Relaxed structures: ZrMoCN

Shear strain was applied to ZrMoCN between [11-20] and [1-100]. The strain is the decrease of the right angle between them, in hundredths of a radian. Only the atoms relaxed in the strained cells.

ZrMoCN (P3m1), unstable to distortion according to a learned potential, relaxed in PBE (VASP):
{"group": "P3m1", "cell": {"a": 3.063, "c": 5.751}, "sites": [["C", "1a", 0, 0, 0.7719], ["Mo", "1b", "1/3", "2/3", 0.9959], ["N", "1c", "2/3", "1/3", 0.2356], ["Zr", "1b", "1/3", "2/3", 0.4966]]}

ZrMoCN (P3m1), +1.12% shear strain between [11-20] and [1-100], relaxed in PBE (VASP):
4
Lattice="1.5464 2.6612 0 1.5166 -2.6441 0 0 0 -5.7505" pbc="T T T"
Mo 1.53 -0.875 -5.727
C 3.053 0.017 -4.439
Zr 1.527 -0.876 -2.855
N 1.542 0.893 -1.355

ZrMoCN (P3m1), +2.25% shear strain between [11-20] and [1-100], relaxed in PBE (VASP):
4
Lattice="1.5613 2.6699 0 1.5017 -2.6354 0 0 0 -5.7505" pbc="T T T"
Mo 1.529 -0.866 -5.727
C 3.043 0.034 -4.439
Zr 1.522 -0.867 -2.855
N 1.554 0.901 -1.356

ZrMoCN (P3m1), +3.38% shear strain between [11-20] and [1-100], relaxed in PBE (VASP):
4
Lattice="1.5763 2.6785 0 1.4867 -2.6267 0 0 0 -5.7505" pbc="T T T"
Mo 1.529 -0.856 -5.726
C 3.033 0.051 -4.439
Zr 1.517 -0.859 -2.855
N 1.564 0.909 -1.357
